Relaxed structures: Na16SbSe15

A second Sb atom was put on Se sites at different distances from the first, in Sb-doped NaSe. All runs used one cell of 32 atoms, in which the atoms and the lattice relaxed.

Na16SbSe15 (P3m1), spin-polarized, relaxed in r2SCAN:
{"group": "P3m1", "cell": {"a": 9.355, "c": 10.847}, "sites": [["Na", "1a", 0, 0, 0.2486], ["Na", "1b", "1/3", "2/3", 0.004], ["Na", "1b", "1/3", "2/3", 0.501], ["Na", "1c", "2/3", "1/3", 0.7538], ["Na", "3d", 0.0022, 0.5011, 0.2479], ["Na", "3d", 0.171, 0.3421, 0.7557], ["Na", "3d", 0.3273, 0.1637, 0.0014], ["Na", "3d", 0.3512, 0.1756, 0.4939], ["Sb", "1a", 0, 0, 0.6179], ["Se", "1a", 0, 0, 0.8594], ["Se", "1c", "2/3", "1/3", 0.1322], ["Se", "1c", "2/3", "1/3", 0.3568], ["Se", "3d", 0.0005, 0.5003, 0.6406], ["Se", "3d", 0.1643, 0.3286, 0.3654], ["Se", "3d", 0.1681, 0.3362, 0.1382], ["Se", "3d", 0.501, 0.0019, 0.8657]]}

Na16SbSe15 (P3m1), spin-polarized, relaxed in PBEsol:
{"group": "P3m1", "cell": {"a": 9.347, "c": 10.613}, "sites": [["Na", "1a", 0, 0, 0.2443], ["Na", "1b", "1/3", "2/3", 0.0037], ["Na", "1b", "1/3", "2/3", 0.5024], ["Na", "1c", "2/3", "1/3", 0.7568], ["Na", "3d", 0.0026, 0.5013, 0.2481], ["Na", "3d", 0.1703, 0.3406, 0.7548], ["Na", "3d", 0.3246, 0.1623, 0.0013], ["Na", "3d", 0.3566, 0.1783, 0.4945], ["Sb", "1a", 0, 0, 0.6031], ["Se", "1a", 0, 0, 0.8529], ["Se", "1c", "2/3", "1/3", 0.126], ["Se", "1c", "2/3", "1/3", 0.356], ["Se", "3d", 0.0012, 0.5006, 0.6396], ["Se", "3d", 0.1607, 0.3214, 0.3721], ["Se", "3d", 0.1691, 0.3381, 0.1375], ["Se", "3d", 0.5011, 0.0022, 0.8703]]}

Na16SbSe15 (P3m1), spin-polarized, relaxed in r2SCAN+rVV10:
{"group": "P3m1", "cell": {"a": 9.291, "c": 10.751}, "sites": [["Na", "1a", 0, 0, 0.2475], ["Na", "1b", "1/3", "2/3", 0.0036], ["Na", "1b", "1/3", "2/3", 0.5012], ["Na", "1c", "2/3", "1/3", 0.7536], ["Na", "3d", 0.0023, 0.5011, 0.2481], ["Na", "3d", 0.1709, 0.3418, 0.756], ["Na", "3d", 0.3272, 0.1636, 0.0015], ["Na", "3d", 0.3519, 0.1759, 0.4939], ["Sb", "1a", 0, 0, 0.6164], ["Se", "1a", 0, 0, 0.8602], ["Se", "1c", "2/3", "1/3", 0.1306], ["Se", "1c", "2/3", "1/3", 0.3571], ["Se", "3d", 0.0007, 0.5003, 0.6396], ["Se", "3d", 0.1639, 0.3279, 0.3668], ["Se", "3d", 0.1682, 0.3364, 0.1373], ["Se", "3d", 0.5011, 0.0021, 0.8668]]}

Na8SbSe7 (P-6m2), close pair, spin-polarized, relaxed in r2SCAN:
{"group": "P-6m2", "cell": {"a": 9.431, "c": 10.921}, "sites": [["Na", "1a", 0, 0, 0], ["Na", "1f", "2/3", "1/3", 0.5], ["Na", "2h", "1/3", "2/3", 0.2453], ["Na", "3j", 0.0044, 0.5022, 0], ["Na", "3k", 0.1772, 0.3544, 0.5], ["Na", "6n", 0.3451, 0.1725, 0.2429], ["Sb", "2g", 0, 0, 0.3769], ["Se", "2i", "2/3", "1/3", 0.1113], ["Se", "6n", 0.1668, 0.3335, 0.1127], ["Se", "6n", 0.5011, 0.0023, 0.3881]]}

Na8SbSe7 (P-6m2), close pair, spin-polarized, relaxed in PBEsol (doubtful):
{"group": "P-6m2", "cell": {"a": 9.395, "c": 10.695}, "sites": [["Na", "1a", 0, 0, 0], ["Na", "1f", "2/3", "1/3", 0.5], ["Na", "2h", "1/3", "2/3", 0.2456], ["Na", "3j", 0.0051, 0.5026, 0], ["Na", "3k", 0.1774, 0.3548, 0.5], ["Na", "6n", 0.3467, 0.1734, 0.2412], ["Sb", "2g", 0, 0, 0.3734], ["Se", "2i", "2/3", "1/3", 0.1141], ["Se", "6n", 0.1656, 0.3312, 0.1169], ["Se", "6n", 0.5008, 0.0016, 0.3852]]}

Na8SbSe7 (P-6m2), close pair, spin-polarized, relaxed in r2SCAN+rVV10:
{"group": "P-6m2", "cell": {"a": 9.365, "c": 10.822}, "sites": [["Na", "1a", 0, 0, 0], ["Na", "1f", "2/3", "1/3", 0.5], ["Na", "2h", "1/3", "2/3", 0.2457], ["Na", "3j", 0.0044, 0.5022, 0], ["Na", "3k", 0.1771, 0.3542, 0.5], ["Na", "6n", 0.3453, 0.1726, 0.2427], ["Sb", "2g", 0, 0, 0.3758], ["Se", "2i", "2/3", "1/3", 0.1123], ["Se", "6n", 0.1666, 0.3332, 0.1139], ["Se", "6n", 0.5012, 0.0024, 0.387]]}

Na8SbSe7 (Cm), middle pair, relaxed in r2SCAN:
{"group": "Cm", "cell": {"a": 16.137, "b": 9.508, "c": 10.832, "beta": 92.61}, "sites": [["Na", "2a", 0.0075, 0, 0.0076], ["Na", "2a", 0.0172, 0.5, 0.4877], ["Na", "2a", 0.1505, 0, 0.7698], ["Na", "2a", 0.1638, 0.5, 0.7628], ["Na", "2a", 0.3362, 0.5, 0.2372], ["Na", "2a", 0.3495, 0, 0.2302], ["Na", "2a", 0.4828, 0.5, 0.5123], ["Na", "2a", 0.4925, 0, 0.9924], ["Na", "4b", 0.086, 0.2514, 0.2478], ["Na", "4b", 0.25, 0.2863, 0.5001], ["Na", "4b", 0.25, 0.242, 0.9999], ["Na", "4b", 0.414, 0.2514, 0.7522], ["Sb", "2a", 0.1666, 0, 0.4238], ["Sb", "2a", 0.3334, 0, 0.5763], ["Se", "2a", 0.1657, 0.5, 0.1267], ["Se", "2a", 0.1694, 0.5, 0.3509], ["Se", "2a", 0.1779, 0, 0.1754], ["Se", "2a", 0.3221, 0, 0.8248], ["Se", "2a", 0.3306, 0.5, 0.6491], ["Se", "2a", 0.3342, 0.5, 0.8733], ["Se", "4b", 0.0786, 0.2587, 0.8712], ["Se", "4b", 0.0861, 0.241, 0.6424], ["Se", "4b", 0.414, 0.2411, 0.3576], ["Se", "4b", 0.4214, 0.2587, 0.1289]]}

Na8SbSe7 (Cm), middle pair, relaxed in r2SCAN+rVV10:
{"group": "Cm", "cell": {"a": 16.017, "b": 9.444, "c": 10.74, "beta": 92.45}, "sites": [["Na", "2a", 0.0084, 0, 0.0078], ["Na", "2a", 0.0177, 0.5, 0.4882], ["Na", "2a", 0.1505, 0, 0.7714], ["Na", "2a", 0.1639, 0.5, 0.7629], ["Na", "2a", 0.336, 0.5, 0.2371], ["Na", "2a", 0.3493, 0, 0.2284], ["Na", "2a", 0.4823, 0.5, 0.5116], ["Na", "2a", 0.4915, 0, 0.9923], ["Na", "4b", 0.0859, 0.2517, 0.2478], ["Na", "4b", 0.25, 0.2414, 0.9999], ["Na", "4b", 0.2501, 0.2866, 0.5], ["Na", "4b", 0.4142, 0.2517, 0.7524], ["Sb", "2a", 0.1663, 0, 0.4237], ["Sb", "2a", 0.3337, 0, 0.5764], ["Se", "2a", 0.1655, 0.5, 0.1248], ["Se", "2a", 0.1696, 0.5, 0.3509], ["Se", "2a", 0.1775, 0, 0.1729], ["Se", "2a", 0.3224, 0, 0.827], ["Se", "2a", 0.3306, 0.5, 0.6493], ["Se", "2a", 0.3344, 0.5, 0.8754], ["Se", "4b", 0.0787, 0.2591, 0.8716], ["Se", "4b", 0.0868, 0.2399, 0.6404], ["Se", "4b", 0.4133, 0.2397, 0.3595], ["Se", "4b", 0.4213, 0.2591, 0.1283]]}

Na8SbSe7 (Cm), far pair, relaxed in r2SCAN:
{"group": "Cm", "cell": {"a": 16.811, "b": 9.041, "c": 10.909, "beta": 91.73}, "sites": [["Na", "2a", 0.0043, 0, 0.005], ["Na", "2a", 0.0043, 0.5, 0.0051], ["Na", "2a", 0.1757, 0.5, 0.2492], ["Na", "2a", 0.1757, 0, 0.2492], ["Na", "2a", 0.3258, 0, 0.755], ["Na", "2a", 0.3259, 0.5, 0.7551], ["Na", "2a", 0.487, 0.5, 0.5043], ["Na", "2a", 0.487, 0, 0.5043], ["Na", "4b", 0.0664, 0.25, 0.765], ["Na", "4b", 0.2472, 0.25, 0.0005], ["Na", "4b", 0.2648, 0.2499, 0.4836], ["Na", "4b", 0.4278, 0.25, 0.2439], ["Sb", "2a", 0.1575, 0, 0.6155], ["Sb", "2a", 0.1576, 0.5, 0.6155], ["Se", "2a", 0.1627, 0, 0.8575], ["Se", "2a", 0.1628, 0.5, 0.8575], ["Se", "2a", 0.3386, 0.5, 0.3529], ["Se", "2a", 0.3386, 0, 0.3529], ["Se", "2a", 0.3413, 0.5, 0.1291], ["Se", "2a", 0.3413, 0, 0.1291], ["Se", "4b", 0.0884, 0.25, 0.1467], ["Se", "4b", 0.0932, 0.2501, 0.3757], ["Se", "4b", 0.4093, 0.25, 0.87], ["Se", "4b", 0.4099, 0.25, 0.646]]}

Na8SbSe7 (Cm), far pair, relaxed in r2SCAN+rVV10:
{"group": "Cm", "cell": {"a": 16.74, "b": 8.953, "c": 10.814, "beta": 91.77}, "sites": [["Na", "2a", 0.0046, 0.5, 0.005], ["Na", "2a", 0.0046, 0, 0.005], ["Na", "2a", 0.1766, 0.5, 0.2485], ["Na", "2a", 0.1766, 0, 0.2485], ["Na", "2a", 0.3249, 0, 0.7554], ["Na", "2a", 0.3249, 0.5, 0.7554], ["Na", "2a", 0.4864, 0.5, 0.5047], ["Na", "2a", 0.4864, 0, 0.5047], ["Na", "4b", 0.0656, 0.25, 0.766], ["Na", "4b", 0.2468, 0.25, 0.0006], ["Na", "4b", 0.265, 0.25, 0.4829], ["Na", "4b", 0.429, 0.25, 0.2441], ["Sb", "2a", 0.1569, 0, 0.6135], ["Sb", "2a", 0.1569, 0.5, 0.6136], ["Se", "2a", 0.1624, 0, 0.8581], ["Se", "2a", 0.1624, 0.5, 0.8581], ["Se", "2a", 0.339, 0.5, 0.3529], ["Se", "2a", 0.339, 0, 0.3529], ["Se", "2a", 0.3419, 0, 0.1272], ["Se", "2a", 0.342, 0.5, 0.1272], ["Se", "4b", 0.0889, 0.25, 0.146], ["Se", "4b", 0.0937, 0.25, 0.3785], ["Se", "4b", 0.4088, 0.25, 0.8712], ["Se", "4b", 0.4095, 0.25, 0.6451]]}

NaSe (P3m1), relaxed in r2SCAN:
{"group": "P3m1", "cell": {"a": 9.314, "c": 10.759}, "sites": [["Na", "1a", 0, 0, 0.25], ["Na", "1b", "1/3", "2/3", 0.4991], ["Na", "1b", "1/3", "2/3", 0.9989], ["Na", "1c", "2/3", "1/3", 0.75], ["Na", "3d", 0, 0.5, 0.25], ["Na", "3d", 0.1667, 0.3333, 0.75], ["Na", "3d", 0.3333, 0.1666, 0.0004], ["Na", "3d", 0.3334, 0.1667, 0.5002], ["Se", "1a", 0, 0, 0.6358], ["Se", "1a", 0, 0, 0.863], ["Se", "1c", "2/3", "1/3", 0.1367], ["Se", "1c", "2/3", "1/3", 0.3639], ["Se", "3d", 0.0001, 0.5, 0.6366], ["Se", "3d", 0.1666, 0.3332, 0.3635], ["Se", "3d", 0.1668, 0.3335, 0.1363], ["Se", "3d", 0.5001, 0.0001, 0.8638]]}

NaSe (P3m1), relaxed in PBEsol:
{"group": "P3m1", "cell": {"a": 9.315, "c": 10.543}, "sites": [["Na", "1a", 0, 0, 0.25], ["Na", "1b", "1/3", "2/3", 0.0001], ["Na", "1b", "1/3", "2/3", 0.4999], ["Na", "1c", "2/3", "1/3", 0.75], ["Na", "3d", 0.1667, 0.3333, 0.75], ["Na", "3d", 0.3333, 0.1667, 0.0001], ["Na", "3d", 0.3333, 0.1667, 0.5001], ["Na", "3d", 0.5, 0, 0.25], ["Se", "1a", 0, 0, 0.6339], ["Se", "1a", 0, 0, 0.8665], ["Se", "1c", "2/3", "1/3", 0.1335], ["Se", "1c", "2/3", "1/3", 0.3661], ["Se", "3d", 0, 0.5, 0.6336], ["Se", "3d", 0.1667, 0.3333, 0.3663], ["Se", "3d", 0.1667, 0.3333, 0.1337], ["Se", "3d", 0.5, 0, 0.8662]]}

NaSe (P3m1), relaxed in r2SCAN+rVV10:
{"group": "P3m1", "cell": {"a": 9.251, "c": 10.67}, "sites": [["Na", "1a", 0, 0, 0.25], ["Na", "1b", "1/3", "2/3", 0.0004], ["Na", "1b", "1/3", "2/3", 0.4998], ["Na", "1c", "2/3", "1/3", 0.75], ["Na", "3d", 0.1667, 0.3334, 0.75], ["Na", "3d", 0.3333, 0.1667, 0.5002], ["Na", "3d", 0.3334, 0.1667, 0], ["Na", "3d", 0.5, 0.0001, 0.25], ["Se", "1a", 0, 0, 0.6351], ["Se", "1a", 0, 0, 0.8642], ["Se", "1c", "2/3", "1/3", 0.1356], ["Se", "1c", "2/3", "1/3", 0.3647], ["Se", "3d", 0, 0.5, 0.8646], ["Se", "3d", 0.1667, 0.3333, 0.3644], ["Se", "3d", 0.1667, 0.3334, 0.1353], ["Se", "3d", 0.5, 0, 0.6355]]}
